Relaxed structures: BiAlO3

In BiAlO3, a fraction x of the Bi atoms was replaced by La. Every composition used one cell of 10 atoms with 2 of these sites, and the atoms and the lattice relaxed.

LaBiAl2O6 (R3), relaxed in PBEsol (VASP):
{"group": "R3", "cell": {"a": 5.359, "c": 13.079}, "sites": [["Al", "3a", 0, 0, 0.2174], ["Al", "3a", 0, 0, 0.715], ["Bi", "3a", 0, 0, 0.9827], ["La", "3a", 0, 0, 0.4685], ["O", "9b", 0.1194, 0.3337, 0.2971], ["O", "9b", 0.129, 0.787, 0.793]]}
